Relaxed structures: Sc3Ir2Cu

One point defect at a time was put into Sc3Ir2Cu: Sc vacancy (8-fold site); Ir-on-Sc antisite (14-fold site); Sc-on-Ir antisite. The perfect cell has 24 atoms. Its lattice was held, and the atoms relaxed.

Sc3Ir2Cu (P4/mmm), relaxed in r2SCAN+SOC:
{"group": "P4/mmm", "cell": {"a": 3.163, "c": 10.036}, "sites": [["Cu", "1d", 0.5, 0.5, 0.5], ["Ir", "2h", 0.5, 0.5, 0.1672], ["Sc", "1a", 0, 0, 0], ["Sc", "2g", 0, 0, 0.331]]}

A neutral Sc vacancy (8-fold site) in Sc3Ir2Cu (P4/mmm), 24-atom cell, relaxed in r2SCAN:
{"group": "I4/mmm", "cell": {"a": 6.324, "c": 20.08}, "sites": [["Cu", "8f", 0.25, 0.25, 0.25], ["Ir", "16m", 0.2482, 0.2482, 0.0828], ["Sc", "2b", 0, 0, 0.5], ["Sc", "4c", 0, 0.5, 0], ["Sc", "4e", 0, 0, 0.1608], ["Sc", "4e", 0, 0, 0.3392], ["Sc", "8g", 0, 0.5, 0.1628]]}

A neutral Sc vacancy (8-fold site) in Sc3Ir2Cu (P4/mmm), 24-atom cell, relaxed in PBEsol:
{"group": "I4/mmm", "cell": {"a": 6.275, "c": 19.939}, "sites": [["Cu", "8f", 0.25, 0.25, 0.25], ["Ir", "16m", 0.2475, 0.2475, 0.0825], ["Sc", "2b", 0, 0, 0.5], ["Sc", "4c", 0, 0.5, 0], ["Sc", "4e", 0, 0, 0.1616], ["Sc", "4e", 0, 0, 0.3391], ["Sc", "8g", 0, 0.5, 0.163]]}

A neutral Sc vacancy (8-fold site) in Sc3Ir2Cu (P4/mmm), 24-atom cell, relaxed in r2SCAN+SOC:
{"group": "I4/mmm", "cell": {"a": 6.325, "c": 20.071}, "sites": [["Cu", "8f", 0.25, 0.25, 0.25], ["Ir", "16m", 0.2481, 0.2481, 0.0827], ["Sc", "2b", 0, 0, 0.5], ["Sc", "4c", 0, 0.5, 0], ["Sc", "4e", 0, 0, 0.1607], ["Sc", "4e", 0, 0, 0.3394], ["Sc", "8g", 0, 0.5, 0.1626]]}

A neutral Ir-on-Sc antisite (14-fold site) in Sc3Ir2Cu (P4/mmm), 24-atom cell, relaxed in r2SCAN:
{"group": "I4mm", "cell": {"a": 6.324, "c": 20.08}, "sites": [["Cu", "8c", 0.245, 0.245, 0.7462], ["Ir", "2a", 0, 0, 0.1811], ["Ir", "8c", 0.2436, 0.2436, 0.0855], ["Ir", "8c", 0.2489, 0.2489, 0.4157], ["Sc", "2a", 0, 0, 0.0009], ["Sc", "2a", 0, 0, 0.3274], ["Sc", "2a", 0, 0, 0.5001], ["Sc", "2a", 0, 0, 0.6609], ["Sc", "2a", 0, 0, 0.8337], ["Sc", "4b", 0, 0.5, 0.0015], ["Sc", "4b", 0, 0.5, 0.1656], ["Sc", "4b", 0, 0.5, 0.336]]}

A neutral Ir-on-Sc antisite (14-fold site) in Sc3Ir2Cu (P4/mmm), 24-atom cell, relaxed in PBEsol:
{"group": "I4mm", "cell": {"a": 6.275, "c": 19.939}, "sites": [["Cu", "8c", 0.2438, 0.2438, 0.7466], ["Ir", "2a", 0, 0, 0.1802], ["Ir", "8c", 0.2435, 0.2435, 0.0856], ["Ir", "8c", 0.2487, 0.2487, 0.4157], ["Sc", "2a", 0, 0, 0.0007], ["Sc", "2a", 0, 0, 0.3265], ["Sc", "2a", 0, 0, 0.4999], ["Sc", "2a", 0, 0, 0.6608], ["Sc", "2a", 0, 0, 0.8339], ["Sc", "4b", 0, 0.5, 0.0015], ["Sc", "4b", 0, 0.5, 0.166], ["Sc", "4b", 0, 0.5, 0.3357]]}

A neutral Ir-on-Sc antisite (14-fold site) in Sc3Ir2Cu (P4/mmm), 24-atom cell, relaxed in r2SCAN+SOC:
{"group": "I4mm", "cell": {"a": 6.325, "c": 20.071}, "sites": [["Cu", "8c", 0.2477, 0.2477, 0.7461], ["Ir", "2a", 0, 0, 0.179], ["Ir", "8c", 0.2435, 0.2435, 0.0855], ["Ir", "8c", 0.2489, 0.2489, 0.4159], ["Sc", "2a", 0, 0, 0.0006], ["Sc", "2a", 0, 0, 0.3287], ["Sc", "2a", 0, 0, 0.5005], ["Sc", "2a", 0, 0, 0.6615], ["Sc", "2a", 0, 0, 0.8332], ["Sc", "4b", 0, 0.5, 0.0015], ["Sc", "4b", 0, 0.5, 0.1657], ["Sc", "4b", 0, 0.5, 0.336]]}

A neutral Sc-on-Ir antisite in Sc3Ir2Cu (P4/mmm), 24-atom cell, relaxed in r2SCAN:
{"group": "I4mm", "cell": {"a": 6.324, "c": 20.08}, "sites": [["Cu", "2a", 0, 0, 0.0109], ["Cu", "2a", 0, 0, 0.4907], ["Cu", "4b", 0, 0.5, 0.002], ["Ir", "2a", 0, 0, 0.167], ["Ir", "2a", 0, 0, 0.6645], ["Ir", "2a", 0, 0, 0.8318], ["Ir", "4b", 0, 0.5, 0.1644], ["Ir", "4b", 0, 0.5, 0.3333], ["Sc", "2a", 0, 0, 0.3364], ["Sc", "8c", 0.2377, 0.2377, 0.9186], ["Sc", "8c", 0.245, 0.245, 0.747], ["Sc", "8c", 0.249, 0.249, 0.5842]]}

A neutral Sc-on-Ir antisite in Sc3Ir2Cu (P4/mmm), 24-atom cell, relaxed in PBEsol:
{"group": "I4mm", "cell": {"a": 6.275, "c": 19.939}, "sites": [["Cu", "2a", 0, 0, 0.0105], ["Cu", "2a", 0, 0, 0.4912], ["Cu", "4b", 0, 0.5, 0.0022], ["Ir", "2a", 0, 0, 0.1663], ["Ir", "2a", 0, 0, 0.6649], ["Ir", "2a", 0, 0, 0.8315], ["Ir", "4b", 0, 0.5, 0.1643], ["Ir", "4b", 0, 0.5, 0.3331], ["Sc", "2a", 0, 0, 0.3372], ["Sc", "8c", 0.2381, 0.2381, 0.9187], ["Sc", "8c", 0.2458, 0.2458, 0.7471], ["Sc", "8c", 0.2485, 0.2485, 0.584]]}

A neutral Sc-on-Ir antisite in Sc3Ir2Cu (P4/mmm), 24-atom cell, relaxed in r2SCAN+SOC:
{"group": "I4mm", "cell": {"a": 6.325, "c": 20.071}, "sites": [["Cu", "2a", 0, 0, 0.0109], ["Cu", "2a", 0, 0, 0.4905], ["Cu", "4b", 0, 0.5, 0.0021], ["Ir", "2a", 0, 0, 0.167], ["Ir", "2a", 0, 0, 0.6645], ["Ir", "2a", 0, 0, 0.8316], ["Ir", "4b", 0, 0.5, 0.1644], ["Ir", "4b", 0, 0.5, 0.3333], ["Sc", "2a", 0, 0, 0.3364], ["Sc", "8c", 0.2375, 0.2375, 0.9187], ["Sc", "8c", 0.245, 0.245, 0.747], ["Sc", "8c", 0.2489, 0.2489, 0.5841]]}
